Orthorhombic Lu2ZrTiO7 from first principles

This crystal was built from Lu2Ti2O7 (Fd-3m) by replacing 50% of the Ti by Zr in an ordered pattern.

How was it computed?
Structure relaxed by r2SCAN in the program VASP. Also run on that structure: the hybrid HSE06 (VASP). Relaxed separately: PBEsol (GPAW).

Computing times, on virtual CPUs of a shared Intel Xeon server
Method | k-points | One run
r2SCAN (VASP) | 4×4×4 | not given
PBEsol (GPAW) | 4×4×4 | 7 min on 8 CPUs
OFR2 (VASP) | 4×4×4 | not given
revTPSS (VASP) | 4×4×4 | not given
HSE06 (VASP) | 2×2×2 | not given
DD-r2SCANH (VASP) | 2×2×2 | not given
One run is the wall time to compute the 22-atom cell from scratch, at fixed geometry with those k-points, plus any analysis of its bands, orbitals and charges, which differs between methods. One run of DD-r2SCANH (VASP) leaves out the run for its permittivity.

A machine-learned potential finds that this structure, once disturbed, distorts and gains at least 34 meV per atom. Optical values are for the mean permittivity over polarisations, from direct transitions, broadened by 0.1 eV or more, and lack excitons, local fields and phonons. They have a k-mesh of their own (6×6×6), which can leave them a few per cent off. For HSE06 they come from the transitions of r2SCAN, all moved by the difference between the direct gaps, which can jump by a few tenths of an eV where that gap changes its k-point or its bands. The onset of absorption is not the band gap. In tests on known crystals, it was typically 23% too low in PBEsol and 8% too low in r2SCAN, but 9% too high with the hybrid HSE06. In tests on transparent crystals, the index at 589 nm was typically 11% too high in PBEsol and 6% too high in r2SCAN, and 3 or 4% off with the hybrid HSE06.

Where are the atoms?
data_Lu2ZrTiO7
_symmetry_space_group_name_H-M 'Imma'
_symmetry_Int_Tables_number 74
_cell_length_a 7.224
_cell_length_b 7.232
_cell_length_c 10.224
_cell_angle_alpha 90
_cell_angle_beta 90
_cell_angle_gamma 90
loop_
_atom_site_label
_atom_site_fract_x
_atom_site_fract_y
_atom_site_fract_z
O1 0 0.25 0.3786
O2 0 0.25 0.101
O3 0.2216 0.545 0.1251
O4 0 0.25 0.6837
Zr1 0 0 0
Ti1 0.25 0.25 0.75
Lu1 0 0 0.5
Lu2 0.25 0.25 0.25

Lu has 8 O at 2.19 to 2.61 Å; Zr has 6 O at 2.07 to 2.08 Å; Ti has 6 O at 1.93 to 1.97 Å.

What is known of its stability?
At 0 K, the machine-learned potential MACE-MPA-0 finds it unstable, with imaginary vibration at the zone centre (down to 134i cm⁻¹).

What does the calculation predict?
Property | r2SCAN | HSE06 | PBEsol
Band gap (eV) | 2.95 | 4.12 | 2.39
Formation energy (eV/atom) | −3.701 | n/a | −3.413
Volume per atom (Å³) | 12.14 | n/a | 11.94
Onset of strong absorption (10 per μm), in eV | 3.74 | 4.82 | 3.29
Reflectance at 589 nm (%) | 15.6 | 13.4 | 17.6
Refractive index at 589 nm | 2.31 | 2.15 | 2.44

In r2SCAN the gap is indirect; the valence edge is mainly O p.